Relaxed structures from a DFT study of C on Si's site in SiO2 (P3221)

They can include metastable forms and reference structures, such as a clean host or a free molecule. Learned potentials proposed many of the starting structures, and made any amorphous part.

A periodic cell (CO48Si23), relaxed in r2SCAN:
72
Lattice="-4.9196 -8.521 0 -9.8392 0 0 0 0 -10.8317" pbc="T T T"
Si -8.648 -6.324 -10.815
Si -3.639 -6.277 -10.815
Si -10.926 -1.9 -10.765
O -7.213 -6.018 -10.159
O -4.566 -1.842 -10.247
O -12.079 -6.097 -10.039
O -9.503 -1.585 -10.049
O -9.641 -6.927 -9.682
O -4.737 -6.748 -9.733
O -2.095 -2.457 -9.627
O -7.047 -2.443 -9.625
Si -6.164 -6.507 -9.039
Si -3.586 -2.283 -9.039
Si -11.038 -6.617 -8.919
Si -8.452 -2.098 -8.919
O -6.656 -7.888 -8.37
O -4.082 -3.684 -8.41
O -9.036 -3.454 -8.265
O -11.54 -8.018 -8.232
O -10.814 -5.425 -7.85
O -6.068 -5.356 -7.907
O -3.601 -1.152 -7.878
O -8.253 -0.998 -7.721
Si -5.042 -4.295 -7.258
Si -9.963 -4.225 -7.186
C -7.433 -0.001 -7.222
Si -2.679 0 -7.221
O -13.17 -7.52 -6.725
O -8.525 -7.372 -6.564
O -5.889 -3.091 -6.595
O -10.986 -3.159 -6.54
O -4.124 -5.071 -6.176
O -6.628 -0.507 -6.207
O -1.735 -0.629 -6.07
O -9.009 -4.839 -6.031
Si -13.373 -6.425 -5.524
Si -6.116 -1.905 -5.523
Si -8.509 -6.24 -5.404
Si -1.242 -2.012 -5.405
O -11.968 -6.082 -4.818
O -7.017 -6.068 -4.818
O -4.721 -1.593 -4.758
O -9.653 -1.777 -4.71
O -4.584 -6.94 -4.394
O -7.155 -2.429 -4.403
O -2.291 -2.499 -4.284
O -9.487 -6.68 -4.194
Si -6.006 -6.62 -3.679
Si -10.973 -6.467 -3.604
Si -8.555 -2.247 -3.627
Si -3.726 -2.194 -3.626
O -6.596 -7.966 -3.005
O -4.274 -3.583 -3.027
O -11.457 -7.849 -2.93
O -8.979 -3.638 -2.915
O -5.889 -5.524 -2.493
O -10.982 -5.277 -2.503
O -8.42 -1.119 -2.479
O -3.568 -1.147 -2.407
Si -7.532 -8.519 -1.804
Si -5.072 -4.306 -1.825
Si -9.993 -4.213 -1.788
Si -7.48 0 -1.805
O -8.487 -7.368 -1.204
O -13.343 -7.403 -1.134
O -6.06 -3.239 -1.111
O -10.806 -2.99 -1.124
O -4.064 -4.886 -0.694
O -6.54 -0.671 -0.676
O -9.203 -4.938 -0.582
O -1.679 -0.553 -0.603
Si -6.052 -2.052 -0.006

A periodic cell (CO48Si23, charge +2), relaxed in r2SCAN:
72
Lattice="-4.9196 -8.521 0 -9.8392 0 0 0 0 -10.8317" pbc="T T T"
Si -8.651 -6.23 -10.761
O -9.703 -2.077 -10.321
O -4.838 -1.706 -10.069
O -7.307 -5.932 -9.958
O -7.218 -2.835 -9.997
O -4.881 -6.906 -9.904
O -12.294 -6.042 -9.927
Si -8.735 -3.287 -9.921
O -9.813 -6.754 -9.788
O -2.38 -2.604 -9.793
Si -6.179 -6.643 -9.011
Si -3.773 -2.328 -9.023
Si -11.158 -6.519 -8.934
O -6.715 -8.06 -8.487
O -9.093 -3.968 -8.539
O -4.333 -3.714 -8.425
O -11.5 -8.009 -8.207
O -3.567 -1.296 -7.804
O -5.899 -5.68 -7.748
O -10.974 -5.53 -7.695
Si -5.095 -4.407 -7.192
Si -9.965 -4.35 -7.218
Si -2.651 -0.102 -7.237
C -6.783 -0.028 -7.078
O -13.342 -7.063 -6.663
O -10.809 -3.098 -6.678
O -6.054 -0.971 -6.657
O -8.487 -7.431 -6.632
O -6.14 -3.428 -6.44
O -12.694 -8.272 -6.276
O -8.99 -4.909 -6.068
O -1.669 -0.634 -6.075
O -4.015 -4.764 -6.031
Si -8.456 -6.31 -5.459
Si -5.961 -2.184 -5.454
Si -10.942 -2.015 -5.476
Si -3.507 -6.075 -5.278
O -6.982 -6.088 -4.853
O -4.517 -1.894 -4.854
O -9.493 -1.762 -4.832
O -11.872 -5.967 -4.66
O -9.432 -6.819 -4.27
O -2.055 -2.539 -4.282
O -7.042 -2.205 -4.293
O -4.515 -6.681 -4.191
Si -6.015 -6.462 -3.615
Si -3.503 -2.259 -3.633
Si -8.509 -2.113 -3.621
Si -10.839 -6.553 -3.546
O -11.394 -7.918 -2.907
O -6.513 -7.809 -2.892
O -3.959 -3.648 -2.948
O -8.935 -3.502 -2.865
O -3.517 -1.035 -2.564
O -6.007 -5.26 -2.531
O -8.53 -0.973 -2.487
O -10.636 -5.485 -2.333
Si -5.032 -4.164 -1.857
Si -12.469 -8.415 -1.8
Si -7.552 -8.418 -1.831
Si -9.989 -4.124 -1.831
O -5.914 -2.893 -1.393
O -13.318 -7.156 -1.274
O -11.118 -3.106 -1.325
O -8.461 -7.197 -1.194
O -4.275 -4.78 -0.562
O -1.819 -0.589 -0.608
O -6.795 -0.569 -0.532
O -9.09 -4.562 -0.357
Si -6.167 -1.983 -0.088
Si -1.383 -2.043 -0.086
Si -3.78 -6.212 -0.008

A periodic cell (CO48Si23, charge -2), relaxed in r2SCAN:
72
Lattice="-4.9196 -8.521 0 -9.8392 0 0 0 0 -10.8317" pbc="T T T"
Si -3.66 -6.29 -10.823
Si -6.33 -1.967 -10.66
Si -10.861 -1.787 -10.663
O -12.035 -5.912 -10.294
O -7.059 -6.02 -10.242
O -4.78 -1.749 -10.236
O -9.546 -6.659 -9.933
O -2.26 -2.265 -9.755
O -9.629 -1.428 -9.686
O -4.641 -6.753 -9.612
O -7.224 -2.338 -9.364
Si -11.042 -6.753 -9.25
Si -3.725 -2.203 -9.111
O -11.557 -8.195 -9.033
Si -6.115 -6.491 -9.025
Si -8.642 -2.15 -8.601
O -4.053 -3.67 -8.508
O -9.238 -3.672 -8.431
O -6.693 -7.834 -8.323
O -10.875 -5.728 -7.947
O -6.028 -5.305 -7.909
O -3.722 -1.095 -7.935
Si -10.111 -4.471 -7.325
Si -4.791 -4.449 -7.294
Si -2.722 -0.049 -7.234
O -8.73 -1.511 -7.114
O -11.171 -3.426 -6.669
O -8.518 -7.464 -6.469
O -3.803 -5.479 -6.546
O -5.308 -3.316 -6.282
O -6.691 -0.937 -6.238
O -1.843 -0.867 -6.161
O -13.382 -8.033 -6.082
O -9.096 -4.939 -6.132
C -8.085 -0.863 -5.984
Si -1.46 -2.304 -5.512
Si -13.275 -6.578 -5.411
Si -8.492 -6.246 -5.417
Si -5.977 -2.142 -5.41
O -6.974 -6.01 -4.911
O -11.843 -6.208 -4.755
O -10.013 -2.126 -4.617
O -7.121 -2.808 -4.502
O -2.653 -2.815 -4.534
O -4.843 -1.458 -4.466
O -4.506 -6.399 -4.202
O -9.359 -6.624 -4.109
Si -8.462 -1.88 -4.126
Si -6.014 -6.388 -3.661
Si -10.81 -6.223 -3.508
Si -3.761 -2.221 -3.534
O -8.13 -0.503 -3.231
O -6.4 -7.845 -3.076
O -10.694 -4.764 -2.818
O -4.471 -3.41 -2.736
O -8.734 -2.897 -2.732
O -6.186 -5.329 -2.457
O -3.148 -1.206 -2.458
O -11.228 -7.336 -2.422
Si -7.269 -8.47 -1.863
Si -12.405 -8.344 -1.922
Si -9.684 -3.846 -1.899
Si -5.323 -4.23 -1.638
O -8.296 -7.379 -1.294
O -13.503 -7.444 -1.14
O -8.853 -4.861 -0.952
O -10.595 -2.957 -0.892
O -6.856 -0.86 -0.869
O -6.292 -3.32 -0.756
O -4.265 -4.953 -0.669
O -1.403 -0.438 -0.647
Si -8.475 -6.21 -0.181

A periodic cell (CO48Si23, charge -1, atomic moments summing to 0.7 μB), relaxed in r2SCAN:
72
Lattice="-4.9196 -8.521 0 -9.8392 0 0 0 0 -10.8317" pbc="T T T"
Si -13.334 -6.208 -10.824
Si -10.905 -1.89 -10.762
Si -6.125 -2.014 -10.732
O -6.996 -6.085 -10.268
O -11.858 -5.888 -10.283
O -4.611 -1.791 -10.22
O -9.52 -1.543 -10.006
O -9.437 -6.808 -9.659
O -2.129 -2.428 -9.675
O -4.527 -6.624 -9.642
O -7.094 -2.384 -9.494
Si -10.994 -6.705 -9.097
Si -6.014 -6.49 -9.056
Si -3.599 -2.228 -9.046
O -11.626 -8.079 -8.802
Si -8.535 -2.094 -8.824
O -6.519 -7.862 -8.357
O -4.08 -3.622 -8.391
O -9.126 -3.536 -8.353
O -10.85 -5.549 -7.901
O -6.056 -5.317 -7.934
O -3.543 -1.089 -7.905
O -8.594 -1.15 -7.502
Si -10.03 -4.333 -7.271
Si -5.016 -4.289 -7.259
Si -7.5 -8.505 -7.24
O -13.308 -7.608 -6.564
O -11.048 -3.263 -6.586
O -8.406 -7.373 -6.546
O -5.851 -3.138 -6.506
C -8.043 -0.396 -6.519
O -4.082 -5.091 -6.219
O -6.724 -0.622 -6.224
O -9.035 -4.861 -6.087
O -1.691 -0.703 -6.095
Si -13.395 -6.407 -5.463
Si -6.14 -1.944 -5.47
Si -8.498 -6.222 -5.421
Si -1.301 -2.129 -5.447
O -11.974 -6.058 -4.787
O -7.029 -5.981 -4.784
O -9.754 -1.937 -4.671
O -4.775 -1.534 -4.71
O -2.413 -2.594 -4.369
O -7.192 -2.474 -4.373
O -4.585 -6.794 -4.267
O -9.489 -6.688 -4.226
Si -10.957 -6.459 -3.596
Si -6.046 -6.542 -3.626
Si -8.593 -2.259 -3.618
Si -3.777 -2.2 -3.617
O -6.596 -7.942 -3.039
O -4.419 -3.531 -2.984
O -11.465 -7.83 -2.921
O -8.918 -3.642 -2.866
O -8.494 -1.042 -2.562
O -10.911 -5.282 -2.48
O -6.005 -5.482 -2.408
O -3.504 -1.169 -2.413
Si -12.438 -8.509 -1.819
Si -7.497 -8.514 -1.821
Si -5.151 -4.28 -1.745
Si -9.924 -4.226 -1.746
O -8.443 -7.358 -1.228
O -13.349 -7.391 -1.11
O -10.752 -3.006 -1.094
O -6.12 -3.273 -0.944
O -6.592 -0.743 -0.755
O -4.045 -4.868 -0.733
O -9.035 -4.903 -0.6
O -1.621 -0.547 -0.64
Si -8.495 -6.295 0.001

A periodic cell (CO48Si23, charge +1, atomic moments summing to 0.9 μB), relaxed in r2SCAN:
72
Lattice="-4.9196 -8.521 0 -9.8392 0 0 0 0 -10.8317" pbc="T T T"
Si -8.662 -6.331 -10.827
Si -3.652 -6.288 -10.823
Si -1.089 -1.887 -10.768
O -4.556 -1.845 -10.251
O -7.235 -6.019 -10.154
O -9.498 -1.573 -10.059
O -12.111 -6.122 -10.005
O -4.76 -6.77 -9.756
O -9.659 -6.962 -9.707
O -7.039 -2.421 -9.619
O -2.083 -2.449 -9.622
Si -6.18 -6.516 -9.042
Si -3.58 -2.285 -9.04
Si -11.031 -6.623 -8.919
Si -8.453 -2.097 -8.933
O -6.668 -7.894 -8.372
O -4.067 -3.694 -8.421
O -9.034 -3.441 -8.26
O -11.532 -8.038 -8.219
O -10.786 -5.437 -7.854
O -6.057 -5.36 -7.918
O -3.609 -1.16 -7.873
O -8.279 -0.981 -7.718
Si -5.032 -4.295 -7.272
C -12.369 -8.516 -7.219
Si -9.948 -4.23 -7.181
Si -2.687 -0.004 -7.22
O -13.172 -7.497 -6.744
O -8.531 -7.376 -6.56
O -5.877 -3.083 -6.615
O -10.981 -3.169 -6.538
O -4.126 -5.066 -6.176
O -6.666 -0.51 -6.199
O -1.737 -0.634 -6.075
O -8.987 -4.835 -6.032
Si -13.374 -6.413 -5.515
Si -6.122 -1.921 -5.526
Si -8.501 -6.24 -5.402
Si -1.255 -2.017 -5.408
O -11.962 -6.081 -4.823
O -7.004 -6.075 -4.825
O -9.675 -1.781 -4.69
O -4.744 -1.583 -4.747
O -4.577 -6.951 -4.393
O -7.187 -2.44 -4.434
O -2.316 -2.512 -4.3
O -9.483 -6.669 -4.191
Si -6.005 -6.634 -3.681
Si -10.968 -6.463 -3.603
Si -8.569 -2.259 -3.619
Si -3.743 -2.201 -3.622
O -6.595 -7.986 -3.021
O -4.298 -3.591 -3.039
O -11.454 -7.85 -2.94
O -8.979 -3.649 -2.905
O -5.89 -5.546 -2.486
O -10.994 -5.277 -2.498
O -8.408 -1.131 -2.477
O -3.563 -1.161 -2.402
Si -7.528 -8.52 -1.812
Si -5.079 -4.318 -1.827
Si -10.004 -4.214 -1.782
Si -7.468 -0.007 -1.813
O -8.483 -7.357 -1.228
O -13.335 -7.41 -1.142
O -6.06 -3.252 -1.102
O -10.808 -2.976 -1.129
O -4.059 -4.896 -0.703
O -6.526 -0.674 -0.683
O -9.234 -4.939 -0.561
O -1.683 -0.539 -0.6
Si -6.04 -2.055 -0.009

A periodic cell (CO48Si23, charge -2), relaxed in r2SCAN:
72
Lattice="-4.9196 -8.521 0 -9.8392 0 0 0 0 -10.8317" pbc="T T T"
Si -3.629 -6.272 -10.748
O -4.559 -1.93 -10.281
O -7.362 -5.933 -10.053
O -9.468 -1.792 -10.116
O -12.11 -6.18 -9.898
O -9.69 -7.03 -9.762
O -2.081 -2.616 -9.772
O -4.831 -6.299 -9.7
O -7.025 -2.598 -9.618
Si -3.512 -2.27 -9.098
Si -11.013 -6.765 -8.859
Si -6.23 -6.179 -8.942
Si -8.43 -2.213 -8.924
O -9.029 -3.562 -8.263
O -4.001 -3.541 -8.255
O -6.473 -7.589 -8.192
O -3.38 -0.961 -8.167
O -11.36 -8.191 -8.146
O -6.222 -4.944 -7.914
O -10.731 -5.562 -7.814
O -8.277 -1.021 -7.843
Si -7.479 -8.44 -7.264
Si -9.928 -4.324 -7.162
C -7.348 -0.183 -7.152
Si -5.125 -3.996 -7.141
O -13.082 -7.577 -6.764
O -8.499 -7.409 -6.562
O -10.965 -3.245 -6.561
O -5.854 -2.672 -6.596
O -4.296 -5.096 -6.225
O -1.697 -0.709 -6.16
O -8.969 -4.893 -5.996
Si -13.374 -6.429 -5.623
Si -6.244 -1.2 -5.51
Si -8.483 -6.302 -5.364
Si -1.279 -2.093 -5.438
O -12.068 -5.901 -4.852
O -11.29 -8.208 -4.826
O -6.965 -6.122 -4.836
O -4.684 -1.459 -4.838
O -9.755 -1.838 -4.657
O -4.564 -7.053 -4.497
O -7.21 -2.151 -4.53
O -2.38 -2.553 -4.378
O -9.395 -6.758 -4.147
Si -11.045 -6.789 -3.862
Si -5.94 -6.716 -3.737
Si -8.537 -2.163 -3.656
Si -3.8 -2.159 -3.728
O -6.548 -8.051 -3.053
O -4.394 -3.537 -3.115
O -10.858 -5.282 -2.869
O -8.784 -3.585 -2.905
O -11.551 -7.56 -2.487
O -5.761 -5.655 -2.524
O -8.513 -1.011 -2.51
O -3.533 -1.208 -2.431
Si -9.955 -4.322 -2.015
Si -4.965 -4.401 -1.895
Si -2.543 -0.089 -1.838
Si -7.564 -0.016 -1.671
O -10.776 -3.106 -1.281
O -8.34 -7.449 -1.161
O -5.975 -3.479 -1.025
O -3.813 -4.986 -0.898
O -13.489 -7.643 -0.761
O -9.26 -5.061 -0.732
O -6.595 -0.901 -0.721
O -1.593 -0.682 -0.666
Si -10.869 -2.071 -0.053
Si -8.686 -6.372 -0.02
Si -6.045 -2.222 -0.005

A periodic cell (CO48Si23, charge -2), relaxed in r2SCAN:
72
Lattice="-4.9196 -8.521 0 -9.8392 0 0 0 0 -10.8317" pbc="T T T"
Si -3.585 -6.163 -10.774
Si -6.133 -2.067 -10.693
Si -10.74 -1.83 -10.558
O -4.578 -1.868 -10.255
O -7.249 -6.086 -10.189
O -12.04 -5.841 -10.034
O -9.713 -6.992 -9.741
O -4.725 -6.567 -9.708
O -9.497 -1.225 -9.71
O -2.084 -2.384 -9.597
O -7.029 -2.235 -9.383
Si -6.181 -6.435 -9.04
Si -3.579 -2.248 -9.04
Si -11.028 -6.476 -8.897
O -9.23 -3.557 -8.903
Si -8.471 -1.959 -8.545
O -11.788 -7.821 -8.384
O -4.064 -3.645 -8.387
O -6.623 -7.805 -8.314
O -6.132 -5.233 -7.961
O -3.613 -1.083 -7.914
O -10.603 -5.39 -7.83
C -7.559 -0.156 -7.524
Si -9.688 -3.953 -7.356
Si -4.998 -4.321 -7.25
Si -7.57 -8.515 -7.208
O -8.776 -2.412 -6.987
O -13.359 -7.852 -6.695
O -6.563 -0.626 -6.593
O -8.496 -7.419 -6.485
O -11.021 -3.32 -6.542
O -5.711 -3.179 -6.389
O -4.088 -5.275 -6.332
O -8.771 -4.792 -6.227
O -1.71 -0.72 -6.12
Si -13.398 -6.628 -5.622
Si -6.227 -1.86 -5.617
Si -8.471 -6.15 -5.473
Si -1.375 -2.165 -5.457
O -12.007 -6.25 -4.875
O -6.991 -6.068 -4.806
O -2.667 -2.63 -4.582
O -7.362 -2.301 -4.566
O -4.974 -1.392 -4.646
O -4.591 -6.956 -4.39
O -10.02 -1.91 -4.399
O -9.488 -6.458 -4.24
Si -6.002 -6.633 -3.668
Si -3.912 -2.163 -3.69
Si -10.973 -6.296 -3.64
Si -8.637 -2.135 -3.627
O -6.564 -7.985 -2.994
O -4.59 -3.461 -3.008
O -8.775 -3.497 -2.757
O -11.329 -7.578 -2.716
O -10.994 -4.94 -2.711
O -8.382 -0.868 -2.646
O -5.922 -5.561 -2.446
O -3.404 -1.268 -2.447
Si -12.342 -8.425 -1.779
Si -5.191 -4.29 -1.763
Si -9.9 -4.138 -1.782
Si -2.503 -0.11 -1.784
O -8.454 -7.582 -1.143
O -13.285 -7.382 -0.995
O -6.181 -3.367 -0.869
O -10.511 -2.952 -0.888
O -9.22 -5.181 -0.797
O -4.026 -4.839 -0.776
O -6.555 -0.782 -0.752
O -1.523 -0.591 -0.602
Si -8.676 -6.456 -0.013

A periodic cell (CO108Si53), relaxed in r2SCAN:
162
Lattice="7.3794 -4.2605 -10.8317 0 8.521 -10.8317 7.3794 4.2605 10.8317" pbc="T T T"
O 8.939 5.266 -17.565
O 5.615 3.662 -16.876
Si 8.749 6.348 -16.35
Si 6.139 2.282 -16.227
O 7.573 2.54 -15.554
O 7.672 5.844 -15.242
Si 8.638 2.025 -14.461
Si 6.253 6.179 -14.53
Si 11.155 6.233 -14.429
O 8.18 0.623 -13.805
O 5.67 4.84 -13.84
O 10.649 4.854 -13.764
O 6.38 7.296 -13.366
O 8.753 3.114 -13.273
O 11.203 7.378 -13.289
Si 7.248 0 -12.637
Si 4.747 4.256 -12.646
Si 9.683 4.251 -12.618
O 6.306 1.139 -11.993
O 3.823 5.404 -11.988
O 8.739 5.405 -12.003
O 8.178 -0.624 -11.468
O 5.694 3.639 -11.489
O 3.268 7.927 -11.512
O 8.152 7.901 -11.482
O 10.593 3.639 -11.432
O 13.048 7.942 -11.436
Si 8.637 -2.027 -10.814
Si 6.22 2.262 -10.834
Si 11.117 2.252 -10.799
Si 3.775 6.549 -10.847
Si 8.686 6.524 -10.837
Si 13.634 6.603 -10.747
O 7.674 2.501 -10.18
O 10.156 6.749 -10.214
O 5.248 6.763 -10.228
O 7.572 -2.543 -9.722
O 5.211 1.767 -9.669
O 7.699 6.039 -9.651
O 2.767 6.117 -9.66
O 10.132 1.759 -9.619
O 12.61 6.048 -9.619
Si 6.139 -2.283 -9.048
Si 3.746 2.001 -9.039
Si 8.66 1.988 -9.006
Si 11.125 6.25 -9.019
Si 6.222 6.258 -9.041
Si 1.37 6.435 -8.926
O 8.138 0.594 -8.39
O 5.701 4.863 -8.423
O 10.581 4.867 -8.388
O 8.111 9.131 -8.383
O 12.996 9.119 -8.398
O 3.205 9.004 -8.25
O 6.232 -1.159 -7.893
O 3.795 3.141 -7.891
O 6.245 7.365 -7.862
O 8.713 3.104 -7.837
O 11.135 7.36 -7.842
O 1.559 7.519 -7.713
Si 4.753 4.273 -7.254
Si 7.224 -0.073 -7.236
Si 9.652 4.257 -7.211
C 2.388 8.521 -7.221
Si 7.171 8.521 -7.223
Si 12.065 8.52 -7.222
O 11.175 1.122 -6.554
O 8.716 5.398 -6.559
O 13.612 5.422 -6.553
O 3.856 5.467 -6.635
O 6.244 9.676 -6.584
O 11.134 9.68 -6.602
O 6.33 1.069 -6.53
O 8.192 -0.807 -6.171
O 3.199 8.038 -6.189
O 3.2 -0.609 -6.058
O 5.677 3.61 -6.104
O 10.601 3.639 -6.057
O 0.757 3.667 -6.054
O 8.11 7.911 -6.062
Si 3.693 6.624 -5.52
Si 3.744 -1.991 -5.427
Si 6.219 2.246 -5.43
Si 1.28 2.273 -5.439
Si 11.125 2.261 -5.405
Si 8.605 6.527 -5.406
O 10.146 -1.855 -4.784
O 5.229 -1.788 -4.827
O 2.753 2.501 -4.826
O 7.672 2.515 -4.786
O 12.59 2.495 -4.774
O 5.105 6.881 -4.768
O 10.045 6.777 -4.731
O 2.667 6.106 -4.387
O 5.211 1.778 -4.257
O 12.51 6.019 -4.251
O 7.552 6.056 -4.276
O 10.129 1.779 -4.228
O 5.248 10.277 -4.217
O 10.155 10.292 -4.231
Si 3.738 2.009 -3.645
Si 8.658 2.005 -3.611
Si 13.599 1.999 -3.61
Si 6.11 6.343 -3.61
Si 11.066 6.265 -3.591
Si 8.685 10.517 -3.609
O 3.214 0.622 -3.013
O 8.141 0.618 -2.983
O 13.076 0.621 -2.955
O 10.552 4.871 -2.97
O 5.6 4.956 -2.955
O 8.152 9.14 -2.964
O 3.766 3.132 -2.485
O 13.686 3.121 -2.451
O 8.684 3.112 -2.436
O 11.162 7.373 -2.419
O 6.23 7.456 -2.435
O 8.738 11.637 -2.443
Si 2.303 0.009 -1.828
Si 7.215 -0.038 -1.834
Si 12.127 0.005 -1.799
Si 4.697 4.261 -1.806
Si 9.617 4.261 -1.805
Si 7.215 8.56 -1.78
O 1.373 1.148 -1.173
O 6.231 1.066 -1.178
O 11.162 1.15 -1.195
O 8.684 5.41 -1.175
O 3.766 5.39 -1.128
O 6.381 9.748 -1.081
O 5.598 3.565 -0.656
O 10.551 3.65 -0.64
O 8.139 7.904 -0.63
Si 6.11 2.178 -0.003
Si 11.066 2.256 -0.022
Si 8.658 6.517 -0.001
O 12.51 2.501 0.64
O 5.211 6.742 0.644
O 10.129 6.744 0.616
O 7.552 2.465 0.662
O 2.665 2.412 0.777
O 7.672 11.198 0.798
O 10.045 1.743 1.118
O 5.104 1.639 1.156
O 7.673 6.007 1.174
Si 8.605 1.995 1.793
Si 6.219 6.275 1.818
Si 3.694 1.897 1.909
O 10.603 4.884 2.445
O 5.679 4.911 2.493
O 8.194 9.329 2.559
O 8.715 3.126 2.943
O 6.33 7.454 2.917
O 3.855 3.056 3.022
Si 4.752 4.249 3.641
Si 9.652 4.265 3.597
Si 7.224 8.595 3.623
O 8.713 5.418 4.223
O 5.698 3.657 4.811
Si 6.221 2.262 5.428
O 7.698 2.482 6.037
O 7.674 6.02 6.567

A periodic cell (CO108Si53, charge -2), relaxed in r2SCAN:
162
Lattice="7.3794 -4.2605 -10.8317 0 8.521 -10.8317 7.3794 4.2605 10.8317" pbc="T T T"
O 8.712 4.727 -16.931
Si 8.766 6.101 -16.105
O 10.203 6.444 -15.451
O 7.276 2.353 -15.37
Si 8.843 2.307 -14.911
O 7.687 6.046 -14.896
Si 6.207 6.297 -14.348
Si 11.363 6.306 -14.35
O 9.077 3.546 -13.844
O 8.506 1.056 -13.738
O 5.592 4.994 -13.635
O 11.102 5.09 -13.337
O 6.232 7.483 -13.251
Si 7.49 0.282 -12.805
Si 9.814 4.353 -12.696
Si 4.737 4.278 -12.468
O 6.431 1.274 -12.061
O 8.774 5.446 -12.096
O 3.704 5.286 -11.741
O 8.239 -0.538 -11.619
O 3.236 7.816 -11.579
O 8.19 7.934 -11.498
O 10.387 3.526 -11.432
O 13.126 7.976 -11.368
O 5.754 3.691 -11.35
Si 8.709 6.529 -10.905
Si 11.066 2.232 -10.77
Si 6.286 2.263 -10.811
Si 3.676 6.553 -10.69
Si 13.727 6.674 -10.611
O 10.176 6.724 -10.266
O 5.207 6.739 -10.193
O 7.696 2.449 -10.054
O 7.689 -2.383 -9.785
O 5.241 1.663 -9.727
O 7.712 6.029 -9.745
O 12.614 6.064 -9.601
O 10.164 1.74 -9.527
O 2.716 6.174 -9.452
Si 6.266 -2.255 -9.071
Si 3.8 1.909 -9.06
Si 6.249 6.21 -9.092
Si 11.126 6.289 -9.035
Si 8.703 1.967 -8.891
O 3.089 8.956 -8.82
Si 1.323 6.409 -8.652
O 5.834 4.757 -8.522
O 8.137 9.123 -8.432
O 13.094 9.137 -8.439
O 10.599 4.927 -8.346
O 8.24 0.583 -8.217
O 6.325 -1.19 -7.86
O 3.892 3.069 -7.934
O 6.332 7.277 -7.881
O 11.109 7.476 -7.937
O 8.767 3.132 -7.766
Si 4.959 4.121 -7.326
Si 7.209 8.477 -7.272
Si 12.12 8.553 -7.282
Si 7.409 -0.261 -7.119
Si 9.749 4.251 -7.145
O 1.302 6.973 -7.136
O 4.224 5.316 -6.577
O 13.57 5.326 -6.621
O 6.287 9.622 -6.627
O 11.237 9.735 -6.622
O 11.188 1.006 -6.541
O 8.884 5.381 -6.39
O 5.935 3.345 -6.311
O 8.389 -1.172 -6.235
O 6.57 0.772 -6.214
O 10.747 3.555 -6.088
O 0.811 3.667 -6.097
O 3.244 7.765 -6.123
O 12.962 7.84 -6.114
O 8.144 7.887 -6.098
O 3.269 -0.588 -6.001
C 1.845 7.683 -5.958
Si 1.401 2.304 -5.475
Si 13.401 6.426 -5.455
Si 3.936 6.45 -5.473
Si 3.815 -1.986 -5.404
Si 6.395 2.128 -5.377
Si 11.231 2.169 -5.421
Si 8.661 6.578 -5.328
O 2.877 2.52 -4.855
O 5.279 -1.789 -4.771
O 12.707 2.366 -4.818
O 7.807 2.549 -4.722
O 5.297 6.937 -4.745
O 9.999 7.011 -4.559
O 2.922 5.816 -4.4
O 12.267 5.883 -4.449
O 5.319 1.84 -4.215
O 10.246 1.768 -4.197
O 7.647 6.073 -4.18
O 5.399 10.309 -4.238
O 10.211 10.287 -4.226
Si 8.728 10.569 -3.652
Si 3.83 2.041 -3.634
Si 8.779 1.971 -3.57
Si 13.783 2.149 -3.633
Si 11.032 6.301 -3.542
Si 6.213 6.411 -3.528
O 8.205 0.572 -3.016
O 3.315 0.65 -3.005
O 10.455 4.92 -2.943
O 5.63 5.043 -2.922
O 8.198 9.223 -2.942
O 13.917 3.5 -2.788
O 13.351 0.919 -2.693
O 11.448 -0.872 -2.629
O 8.737 11.757 -2.562
O 3.865 3.149 -2.466
O 6.31 7.539 -2.365
O 8.788 3.014 -2.34
O 11.312 7.317 -2.324
Si 2.347 0.044 -1.85
Si 7.248 0.052 -1.814
Si 4.749 4.308 -1.784
Si 12.304 0.155 -1.742
Si 9.624 4.249 -1.743
Si 7.323 8.628 -1.72
O 1.471 1.214 -1.196
O 6.39 1.247 -1.183
O 11.238 1.205 -1.129
O 8.626 5.34 -1.115
O 3.778 5.363 -1.072
O 6.594 9.825 -0.937
O 5.769 3.713 -0.685
O 8.271 7.884 -0.652
O 10.616 3.706 -0.588
Si 1.39 2.378 -0.062
Si 6.237 2.335 0.011
Si 11.141 2.314 0.038
Si 8.651 6.483 0.027
O 2.815 2.699 0.6
O 10.127 6.628 0.645
O 7.699 2.584 0.675
O 12.591 2.56 0.668
O 5.162 6.818 0.652
O 5.232 1.826 1.128
O 7.661 11.328 1.078
O 10.136 1.775 1.18
O 7.617 6.033 1.174
Si 3.683 1.831 1.738
Si 8.674 2.008 1.82
Si 6.148 6.244 1.807
O 5.589 4.849 2.383
O 8.084 9.144 2.385
O 10.698 4.788 2.452
O 3.829 2.937 2.987
O 8.782 3.083 3.027
O 6.274 7.312 3.007
Si 4.715 4.132 3.555
Si 9.732 4.239 3.627
Si 7.204 8.508 3.577
O 8.831 5.449 4.185
O 5.761 3.613 4.695
Si 6.303 2.244 5.339
O 7.796 2.464 5.924
O 7.824 6.018 6.536
